Relaxed structures: SrCaVO4

Shear strain was applied to SrCaVO4 between [001] and [110]. The strain is the decrease of the right angle between them, in hundredths of a radian. Only the atoms relaxed in the strained cells.

SrCaVO4 (I4mm), +2.25% shear strain between [001] and [110], spin-polarized, relaxed in PBE:
{"group": "Cm", "cell": {"a": 5.349, "b": 5.349, "c": 6.719, "beta": 112.16}, "sites": [["Ca", "2a", 0.1514, 0.5, 0.2927], ["O", "2a", 0.15, 0, 0.3177], ["O", "2a", 0.3385, 0.5, 0.6705], ["O", "4b", 0.2519, 0.2499, 0.0054], ["Sr", "2a", 0.3544, 0, 0.7035], ["V", "2a", 0.002, 0, 0.0047]]}

SrCaVO4 (I4mm), +4.5% shear strain between [001] and [110], spin-polarized, relaxed in PBE:
{"group": "Cm", "cell": {"a": 5.35, "b": 5.349, "c": 6.664, "beta": 111.06}, "sites": [["Ca", "2a", 0.1558, 0.5, 0.2933], ["O", "2a", 0.1422, 0, 0.3179], ["O", "2a", 0.3418, 0.5, 0.6706], ["O", "4b", 0.2509, 0.2499, 0.0052], ["Sr", "2a", 0.3568, 0, 0.7034], ["V", "2a", 0.0016, 0, 0.0045]]}

SrCaVO4 (I4mm), +6.75% shear strain between [001] and [110], spin-polarized, relaxed in PBE:
{"group": "Cm", "cell": {"a": 5.352, "b": 5.349, "c": 6.61, "beta": 109.96}, "sites": [["Ca", "2a", 0.1587, 0.5, 0.294], ["O", "2a", 0.1359, 0, 0.318], ["O", "2a", 0.3452, 0.5, 0.6709], ["O", "4b", 0.2499, 0.2501, 0.0049], ["Sr", "2a", 0.3591, 0, 0.7033], ["V", "2a", 0.0011, 0, 0.0041]]}
